Relaxed structures: CaV2O6

In CaV2O6, a fraction x of the V atoms was replaced by Nb. Every composition used one cell of 9 atoms with 2 of these sites, and the atoms and the lattice relaxed.

CaNbVO6 (Cm), relaxed in HSE06 (VASP):
{"group": "Cm", "cell": {"a": 9.629, "b": 3.705, "c": 7.195, "beta": 114.27}, "sites": [["Ca", "2a", 0.0017, 0, 0.0025], ["Nb", "2a", 0.1821, 0, 0.6289], ["O", "2a", 0.0178, 0, 0.6906], ["O", "2a", 0.173, 0.5, 0.1416], ["O", "2a", 0.1976, 0.5, 0.5536], ["O", "2a", 0.3022, 0, 0.4252], ["O", "2a", 0.3387, 0, 0.8776], ["O", "2a", 0.4697, 0.5, 0.3127], ["V", "2a", 0.3173, 0.5, 0.3673]]}
